Trigonal CaHfN2O8 from first principles

This crystal was modelled from SrHfP2O8 (P-3) by replacing P by N, then replacing Sr by Ca.

We optimised the atoms and lattice with plane-wave HSE06 in VASP, keeping the symmetry. We then ran TASK (GPAW) on the result. For comparison we relaxed it with r2SCAN (VASP) and the machine-learned potential MACE-MPA-0.

Computing times, on virtual CPUs of a shared Intel Xeon server
Method | k-points | One run
HSE06 (VASP) | 4×4×2 | not given
r2SCAN (VASP) | 7×7×4 | not given
TASK (GPAW) | 7×7×4 | 15 min on 4 CPUs
DD-r2SCANH (VASP) | 4×4×2 | not given
HSE06+BSE (VASP) | 6×6×3 | not given
MACE-MPA-0 | n/a | under 1 s on 1 CPU
One run is the wall time to compute the 12-atom cell from scratch, at fixed geometry with those k-points, plus any analysis of its bands, orbitals and charges, which differs between methods. One run of DD-r2SCANH (VASP) leaves out the run for its permittivity. Semilocal runs correct the energies, forces and stresses of HSE06 (VASP) for a coarse k-mesh, and a single run's time leaves them out. The time of a method with +BSE in its name includes its semilocal bands and screening, but not the run whose gap it borrows.

The HSE06 k-mesh is coarse, which can put its gap about 0.05 eV off.

The crystal is trigonal (P-3). Its primitive cell in POSCAR format:
CaHfN2O8
1.0
4.5895 0 0
-2.2948 3.9747 0
0 0 7.2225
O N Ca Hf
8 2 1 1
Direct
0.3333 0.6667 0.0703
0.6667 0.3333 0.9297
0.0686 0.371 0.3163
0.9314 0.629 0.6837
0.629 0.6975 0.3163
0.371 0.3025 0.6837
0.3025 0.9314 0.3163
0.6975 0.0686 0.6837
0.3333 0.6667 0.252
0.6667 0.3333 0.748
0 0 0
0 0 0.5

Hf has 6 O at 2.05 Å; N has 4 O at 1.31 to 1.37 Å.

Band gap (eV): HSE06 gives 5.54, r2SCAN gives 4.15, TASK gives 4.92
Formation energy (eV/atom): HSE06 gives −1.326, r2SCAN gives −1.417, MACE-MPA-0 gives −1.402
Volume per atom (Å³): HSE06 gives 10.98, r2SCAN gives 10.80, MACE-MPA-0 gives 11.34
Harmonic-mean hole mass (m_e): HSE06 gives 1.65

In HSE06 the gap is indirect; the conduction edge is mainly Hf d. Excitons were added by the Bethe-Salpeter equation (HSE06+BSE, in VASP), on PBEsol bands moved rigidly to the gap of HSE06. In tests, such excitons' binding energies lay up to 35% above those of published calculations. The ions are held still. In a polar crystal their screening weakens the real binding, at times severalfold if it is well under 1 eV. The equation's k-mesh and limited bands can put its refractive index 5% off, or 10% near the absorption edge. HSE06's gap is often 1 to 3 eV too narrow in a wide-gap crystal, and about 1 eV in a thin film, which puts the excitons too low by as much, and an index up to 15% too high. In HSE06+BSE, the lowest direct exciton's binding energy is 1.15 eV, the lowest bright exciton's energy is 4.66 eV and the mean refractive index at 589 nm is 1.95. The binding energy counts from the smallest direct gap, and that exciton is dark or weak.

At 0 K, MACE-MPA-0 finds it unstable against strain.